Relaxed structures: Cu2GeTe3

In Cu2GeTe3, one Cu atom in 10 was replaced by Pd or Pt. All runs used one cell of 30 atoms, in which the atoms and the lattice relaxed.

Pd substituting for Cu in Cu2GeTe3 (Cm), 1 in 10, relaxed in r2SCAN:
30
Lattice="-6.3993 6.3406 -2.974 -6.4023 -6.3495 -2.9864 -8.5406 0.0037 5.9741" pbc="T T T"
Te -14.937 0 -4.442
Te -10.681 -0.037 -4.425
Cu -10.667 -2.147 -2.975
Pd -10.669 2.121 -2.993
Te -12.8 -2.184 -1.571
Te -8.536 -2.188 -1.567
Te -4.265 -2.169 -1.641
Te -12.84 2.206 -1.552
Te -8.492 2.225 -1.565
Te -4.257 2.211 -1.588
Ge -4.261 0.002 -0.181
Ge -17.105 -0.026 -0.14
Ge -12.831 0.012 -0.128
Ge -8.508 0.025 -0.148
Cu -12.812 -4.23 -0.016
Cu -8.554 -4.223 0.004
Cu -12.803 4.209 0.025
Cu -8.517 4.233 0.006
Te -14.936 -4.172 1.406
Te -10.688 -4.165 1.399
Te -14.954 4.134 1.385
Te -10.653 4.138 1.395
Te -10.661 0.014 1.517
Te -6.367 -0.014 1.535
Te -14.982 -0.017 1.551
Cu -10.674 -2.116 2.943
Cu -14.963 -2.143 2.98
Cu -14.927 2.124 2.977
Cu -10.666 2.126 2.98
Ge -8.53 -0.025 5.819

Pd substituting for Cu in Cu2GeTe3 (Cm), 1 in 10, relaxed in PBEsol:
30
Lattice="-6.3731 6.2913 -2.9351 -6.3762 -6.3007 -2.9486 -8.5099 0.0042 5.9062" pbc="T T T"
Te -14.881 0.004 -4.363
Te -10.636 -0.043 -4.345
Cu -6.398 -2.133 -2.952
Cu -10.625 -2.136 -2.927
Pd -10.627 2.102 -2.941
Te -12.751 -2.185 -1.561
Te -8.502 -2.187 -1.558
Te -4.246 -2.177 -1.636
Te -8.448 2.231 -1.563
Te -4.234 2.211 -1.583
Te -12.796 2.209 -1.545
Ge -4.246 -0.002 -0.174
Ge -17.04 -0.027 -0.125
Ge -12.781 0.014 -0.116
Ge -8.476 0.03 -0.14
Cu -12.767 -4.198 -0.01
Cu -8.531 -4.189 0.01
Cu -12.752 4.182 0.036
Cu -8.485 4.207 0.012
Te -14.878 -4.124 1.383
Te -10.654 -4.114 1.373
Te -14.896 4.084 1.358
Te -10.61 4.087 1.368
Te -10.619 0.016 1.52
Te -6.344 -0.014 1.536
Te -14.921 -0.018 1.558
Cu -10.634 -2.097 2.913
Cu -14.86 2.106 2.946
Cu -10.623 2.108 2.953
Ge -8.501 -0.026 5.761

Pt substituting for Cu in Cu2GeTe3 (Cm), 1 in 10, relaxed in r2SCAN:
30
Lattice="-6.4092 6.3402 -2.9693 -6.4112 -6.3496 -2.9852 -8.5518 0.0061 5.9655" pbc="T T T"
Te -14.961 0.001 -4.439
Te -10.698 -0.041 -4.389
Cu -10.685 -2.165 -2.96
Pt -10.683 2.112 -2.992
Te -12.824 -2.185 -1.57
Te -8.544 -2.185 -1.571
Te -4.27 -2.195 -1.641
Te -12.844 2.224 -1.569
Te -8.518 2.243 -1.579
Te -4.27 2.202 -1.591
Ge -8.523 0.028 -0.152
Ge -4.268 -0.005 -0.177
Ge -17.13 -0.025 -0.133
Ge -12.843 0.016 -0.134
Cu -12.825 -4.23 -0.012
Cu -8.56 -4.22 -0.002
Cu -12.819 4.217 0.026
Cu -8.537 4.239 0.011
Te -14.957 -4.172 1.398
Te -10.694 -4.165 1.396
Te -14.975 4.14 1.381
Te -10.673 4.139 1.395
Te -14.999 -0.011 1.543
Te -10.676 0.017 1.51
Te -6.374 -0.009 1.529
Cu -10.686 -2.113 2.937
Cu -14.981 -2.141 2.97
Cu -14.953 2.128 2.968
Cu -10.684 2.126 2.977
Ge -8.541 -0.018 5.817

Pt substituting for Cu in Cu2GeTe3 (Cm), 1 in 10, relaxed in PBEsol:
30
Lattice="-6.385 6.2924 -2.9321 -6.3864 -6.3015 -2.9485 -8.5231 0.0068 5.9" pbc="T T T"
Te -14.908 0.005 -4.364
Te -10.655 -0.052 -4.318
Cu -10.645 -2.154 -2.912
Pt -10.644 2.096 -2.938
Te -12.777 -2.185 -1.56
Te -8.511 -2.184 -1.561
Te -4.252 -2.194 -1.642
Te -12.812 2.227 -1.557
Te -8.469 2.247 -1.573
Te -4.247 2.205 -1.585
Ge -4.253 -0.007 -0.171
Ge -17.069 -0.025 -0.122
Ge -12.799 0.018 -0.12
Ge -8.49 0.032 -0.141
Cu -12.783 -4.199 -0.007
Cu -8.543 -4.188 0.003
Cu -12.772 4.191 0.038
Cu -8.505 4.214 0.017
Te -14.901 -4.124 1.375
Te -10.665 -4.114 1.369
Te -14.921 4.092 1.354
Te -10.631 4.088 1.368
Te -14.945 -0.013 1.55
Te -10.637 0.021 1.513
Te -6.351 -0.009 1.53
Cu -14.931 -2.127 2.945
Cu -10.648 -2.093 2.906
Cu -14.887 2.111 2.936
Cu -10.643 2.11 2.951
Ge -8.513 -0.02 5.76
